Relaxed structures: Hf6C5

In Hf6C5, every Hf atom was replaced by Al or Nb. Each began in the structure of Hf6C5, and the atoms and the lattice relaxed within its symmetry.

Al6C5 (C2/m), held on the lattice of Hf6C5, relaxed in PBEsol (GPAW):
{"group": "C2/m", "cell": {"a": 5.659, "b": 9.782, "c": 5.663, "beta": 109.51}, "sites": [["Al", "4i", 0.2482, 0.5, 0.3285], ["Al", "8j", 0.1925, 0.2996, 0.7468], ["C", "2d", 0, 0.5, 0.5], ["C", "4g", 0, 0.3175, 0], ["C", "4h", 0, 0.1549, 0.5]]}
